Relaxed structures: MgCd3Zn2O6

In MgCd3Zn2O6, one Cd atom in 12 was replaced by Ag or Hg. All runs used one cell of 48 atoms, in which the atoms and the lattice relaxed.

MgCd3Zn2O6 (R3), relaxed in HSE06:
{"group": "R3", "cell": {"a": 5.892, "c": 16.801}, "sites": [["Cd", "9b", 0.0013, 0.3336, 0.9975], ["Mg", "3a", 0, 0, 0.4987], ["O", "3a", 0, 0, 0.0502], ["O", "3a", 0, 0, 0.3832], ["O", "3a", 0, 0, 0.7162], ["O", "9b", 0.0003, 0.3321, 0.5332], ["Zn", "3a", 0, 0, 0.1664], ["Zn", "3a", 0, 0, 0.8326]]}

Ag substituting for Cd in MgCd3Zn2O6 (R3), 1 in 12, spin-polarized, relaxed in HSE06:
48
Lattice="0.0304 -6.7305 -5.5729 -5.889 -3.416 5.6643 -5.8585 3.4336 -5.6227" pbc="T T T"
Zn -5.798 -3.315 -8.357
Mg -5.854 0.057 -8.384
Mg -2.915 -4.994 -8.344
O -8.728 -5.021 -6.404
O -2.918 -4.928 -6.404
O -5.737 -3.275 -6.406
O -5.852 0.081 -6.443
Cd -6.745 -4.965 -5.551
Cd -3.9 0.021 -5.561
Cd -3.867 -6.614 -5.503
Cd -0.971 -5.024 -5.527
Cd -9.749 -3.338 -5.538
Cd -6.794 -1.625 -5.523
Cd -6.833 1.767 -5.542
Ag -3.765 -3.113 -5.339
O -9.776 -6.772 -3.373
O -3.899 0.013 -3.363
O -3.897 -6.778 -3.305
O -6.846 -5.064 -3.345
O -0.958 -5.071 -3.326
O -9.803 -3.372 -3.34
O -6.844 -1.689 -3.326
O -6.842 1.716 -3.345
O -3.949 -3.431 -3.225
Zn -8.814 -5.084 -2.857
Zn -8.809 -1.682 -2.774
Zn -5.864 0.015 -2.776
Mg -8.797 1.71 -2.774
Zn -5.861 -6.754 -2.739
Zn -2.91 -5.092 -2.725
Mg -5.898 -3.387 -2.718
Zn -2.944 -1.681 -2.733
O -8.835 -5.104 -0.902
O -5.858 -6.756 -0.784
O -2.903 -5.066 -0.77
O -5.915 -3.399 -0.772
O -8.805 -1.726 -0.817
O -2.955 -1.648 -0.783
O -5.857 0.011 -0.827
Cd -9.779 0.015 0.005
Cd -6.882 -5.091 0.103
Cd -3.933 -3.372 0.071
Cd -6.844 -1.657 0.089
O -6.889 -5.12 2.298
O -3.93 -3.413 2.283
O -6.888 -1.714 2.281
Zn -5.901 -3.403 2.849
O -5.903 -3.4 4.799

Ag substituting for Cd in MgCd3Zn2O6 (R3), 1 in 12, spin-polarized, relaxed in PBEsol:
48
Lattice="0.031 -6.667 -5.5705 -5.8443 -3.3995 5.6818 -5.8058 3.4131 -5.6337" pbc="T T T"
Zn -5.742 -3.281 -8.355
Mg -5.8 0.066 -8.389
Mg -2.897 -4.932 -8.333
O -8.645 -4.975 -6.403
O -2.924 -4.837 -6.383
O -5.644 -3.25 -6.419
O -5.801 0.092 -6.446
Cd -3.835 -6.54 -5.488
Cd -0.973 -4.964 -5.508
Cd -6.667 -4.912 -5.542
Cd -9.665 -3.297 -5.528
Cd -6.715 -1.62 -5.511
Cd -3.856 0.007 -5.544
Cd -6.775 1.77 -5.532
Ag -3.679 -2.993 -5.272
O -9.707 -6.712 -3.374
O -6.791 -5.037 -3.351
O -3.871 0.014 -3.35
O -3.874 -6.72 -3.301
O -0.952 -5.043 -3.317
O -9.717 -3.342 -3.344
O -6.797 -1.671 -3.323
O -6.773 1.704 -3.346
O -3.912 -3.416 -3.222
Zn -8.743 -5.041 -2.877
Zn -8.74 -1.672 -2.775
Zn -5.818 0.012 -2.786
Mg -8.722 1.693 -2.777
Zn -5.817 -6.7 -2.738
Zn -2.88 -5.063 -2.726
Mg -5.862 -3.364 -2.709
Zn -2.922 -1.67 -2.749
O -8.753 -5.047 -0.948
O -5.811 -6.705 -0.795
O -2.865 -5.024 -0.784
O -5.865 -3.382 -0.761
O -8.74 -1.727 -0.827
O -2.937 -1.631 -0.806
O -5.811 -0.005 -0.847
Cd -9.705 0.01 0.014
Cd -6.847 -5.061 0.131
Cd -3.892 -3.346 0.097
Cd -6.795 -1.646 0.116
O -6.838 -5.079 2.32
O -3.909 -3.404 2.298
O -6.835 -1.71 2.297
Zn -5.861 -3.384 2.853
O -5.873 -3.373 4.794

Ag substituting for Cd in MgCd3Zn2O6 (R3), 1 in 12, spin-polarized, relaxed in r2SCAN:
48
Lattice="0.0326 -6.68 -5.5842 -5.8583 -3.4088 5.7006 -5.8156 3.4218 -5.6485" pbc="T T T"
Mg -2.899 -4.947 -8.36
Zn -5.753 -3.286 -8.382
Mg -5.811 0.067 -8.408
O -5.809 0.094 -6.472
O -8.66 -4.981 -6.425
O -2.916 -4.865 -6.422
O -5.671 -3.248 -6.446
Cd -6.68 -4.919 -5.553
Cd -3.86 0.018 -5.566
Cd -3.841 -6.551 -5.495
Cd -0.969 -4.973 -5.528
Cd -9.682 -3.304 -5.537
Cd -6.731 -1.612 -5.523
Cd -6.783 1.777 -5.548
Ag -3.709 -3.033 -5.302
O -9.722 -6.733 -3.377
O -6.803 -5.041 -3.351
O -3.875 0.014 -3.365
O -6.793 1.705 -3.352
O -3.877 -6.738 -3.3
O -0.953 -5.046 -3.326
O -9.743 -3.352 -3.343
O -6.804 -1.682 -3.327
O -3.924 -3.416 -3.215
Zn -8.761 -5.055 -2.868
Zn -8.756 -1.675 -2.778
Zn -5.826 0.013 -2.787
Mg -8.739 1.697 -2.778
Zn -5.828 -6.714 -2.736
Zn -2.888 -5.068 -2.724
Mg -5.87 -3.371 -2.707
Zn -2.928 -1.672 -2.742
O -8.775 -5.064 -0.935
O -5.823 -6.717 -0.793
O -2.874 -5.035 -0.781
O -5.881 -3.386 -0.766
O -8.752 -1.726 -0.832
O -2.941 -1.632 -0.801
O -5.82 0.001 -0.849
Cd -9.719 0.013 0.014
Cd -6.857 -5.069 0.135
Cd -3.903 -3.351 0.095
Cd -6.804 -1.643 0.116
O -6.853 -5.099 2.331
O -3.914 -3.407 2.308
O -6.853 -1.716 2.306
Zn -5.873 -3.394 2.867
O -5.882 -3.384 4.808

Hg substituting for Cd in MgCd3Zn2O6 (R3), 1 in 12, relaxed in HSE06:
48
Lattice="-0.0024 -6.7972 -5.6215 -5.8841 -3.3998 5.6203 -5.8889 3.3998 -5.6254" pbc="T T T"
Mg -8.827 -5.1 -8.423
Mg -2.953 -5.083 -8.431
Zn -5.876 -3.398 -8.446
Mg -5.892 0 -8.416
O -8.825 -5.096 -6.482
O -2.946 -5.103 -6.496
O -5.901 -3.396 -6.498
O -5.892 0.001 -6.474
Cd -9.817 -6.791 -5.614
Cd -3.937 -6.771 -5.568
Cd -6.867 -5.098 -5.59
Cd -0.998 -5.096 -5.589
Cd -9.807 -3.408 -5.583
Cd -6.853 -1.695 -5.569
Cd -3.932 -0.017 -5.59
Cd -6.855 1.702 -5.583
Hg -3.928 -3.401 -5.453
O -9.81 -6.804 -3.416
O -3.918 -6.802 -3.369
O -6.862 -5.091 -3.389
O -0.977 -5.091 -3.387
O -9.825 -3.4 -3.386
O -6.863 -1.712 -3.372
O -3.917 0.008 -3.387
O -6.871 1.697 -3.386
O -3.93 -3.397 -3.26
Zn -5.889 -6.794 -2.801
Zn -8.838 -5.109 -2.831
Zn -2.92 -5.126 -2.774
Mg -5.91 -3.404 -2.764
Zn -8.835 -1.703 -2.809
Zn -2.93 -1.664 -2.765
Zn -5.884 0 -2.81
O -8.827 -5.098 -0.884
O -8.833 -1.709 -0.852
O -5.886 -0.003 -0.856
O -5.883 -6.795 -0.844
O -2.931 -5.103 -0.825
O -5.9 -3.408 -0.826
O -2.946 -1.686 -0.813
Cd -3.932 -3.405 0.036
Cd -6.868 -1.697 0.04
Cd -6.885 -5.107 0.051
O -6.867 -5.105 2.25
O -3.917 -3.393 2.243
O -6.875 -1.691 2.238
Zn -5.885 -3.392 2.806
O -5.892 -3.394 4.76

Hg substituting for Cd in MgCd3Zn2O6 (R3), 1 in 12, relaxed in PBEsol:
48
Lattice="-0.0041 -6.7408 -5.6379 -5.8334 -3.3719 5.6355 -5.8423 3.3724 -5.6446" pbc="T T T"
Mg -8.755 -5.058 -8.452
Zn -5.829 -3.369 -8.484
Mg -5.846 0 -8.443
O -8.75 -5.053 -6.509
O -2.929 -5.054 -6.523
O -5.853 -3.366 -6.55
O -5.845 0.002 -6.5
Cd -9.742 -6.739 -5.625
Cd -3.913 -6.708 -5.565
Cd -6.804 -5.055 -5.593
Cd -0.993 -5.053 -5.591
Cd -9.729 -3.377 -5.587
Cd -6.795 -1.686 -5.568
Cd -3.896 -0.026 -5.59
Cd -6.8 1.694 -5.587
Hg -3.911 -3.36 -5.438
O -9.735 -6.737 -3.434
O -3.891 -6.737 -3.376
O -6.811 -5.059 -3.401
O -0.973 -5.059 -3.398
O -9.734 -3.371 -3.398
O -6.813 -1.689 -3.38
O -3.889 -0.001 -3.396
O -6.802 1.683 -3.398
O -3.883 -3.367 -3.251
Zn -8.766 -5.067 -2.857
Mg -8.766 -8.41 -2.825
Zn -5.84 -6.737 -2.813
Zn -2.893 -5.086 -2.784
Mg -5.864 -3.377 -2.769
Zn -8.764 -1.69 -2.824
Zn -2.905 -1.646 -2.768
Zn -5.835 0 -2.829
O -5.834 -6.738 -0.87
O -8.757 -5.062 -0.924
O -8.761 -1.701 -0.88
O -5.837 -0.005 -0.888
O -2.901 -5.062 -0.848
O -5.855 -3.385 -0.828
O -2.924 -1.666 -0.829
Cd -6.841 -5.073 0.068
Cd -3.897 -3.379 0.054
Cd -6.813 -1.678 0.054
O -6.806 -1.676 2.245
O -6.815 -5.053 2.259
O -3.888 -3.376 2.251
Zn -5.836 -3.363 2.802
O -5.845 -3.362 4.744

Hg substituting for Cd in MgCd3Zn2O6 (R3), 1 in 12, relaxed in r2SCAN:
48
Lattice="-0.0042 -6.7539 -5.6505 -5.846 -3.3797 5.6494 -5.8536 3.3792 -5.6576" pbc="T T T"
Mg -8.773 -5.068 -8.467
Mg -2.939 -5.046 -8.475
Zn -5.838 -3.376 -8.501
Mg -5.858 0 -8.457
O -5.861 -3.373 -6.567
O -8.766 -5.063 -6.531
O -2.937 -5.06 -6.544
O -5.856 0.002 -6.521
Cd -9.761 -6.752 -5.644
Cd -3.919 -6.718 -5.581
Cd -6.818 -5.062 -5.61
Cd -0.999 -5.062 -5.608
Cd -9.749 -3.386 -5.601
Cd -6.806 -1.69 -5.584
Cd -3.903 -0.026 -5.609
Cd -6.812 1.696 -5.601
Hg -3.914 -3.37 -5.44
O -9.751 -6.759 -3.446
O -3.895 -6.756 -3.382
O -6.821 -5.062 -3.407
O -0.973 -5.063 -3.405
O -9.762 -3.379 -3.403
O -6.822 -1.7 -3.386
O -3.893 0.005 -3.404
O -6.823 1.686 -3.404
O -3.899 -3.375 -3.253
Zn -8.785 -5.081 -2.858
Zn -5.853 -6.751 -2.816
Zn -2.897 -5.098 -2.782
Mg -5.878 -3.385 -2.767
Zn -8.781 -1.694 -2.829
Zn -2.911 -1.648 -2.77
Zn -5.846 -0.001 -2.829
O -5.847 -6.752 -0.872
O -8.775 -5.075 -0.925
O -8.778 -1.706 -0.884
O -5.849 -0.004 -0.888
O -2.905 -5.074 -0.846
O -5.87 -3.393 -0.833
O -2.93 -1.667 -0.83
Cd -3.906 -3.385 0.049
Cd -6.856 -5.085 0.066
Cd -6.828 -1.68 0.053
O -6.827 -5.071 2.266
O -3.893 -3.377 2.257
O -6.829 -1.68 2.252
Zn -5.848 -3.37 2.814
O -5.859 -3.369 4.756
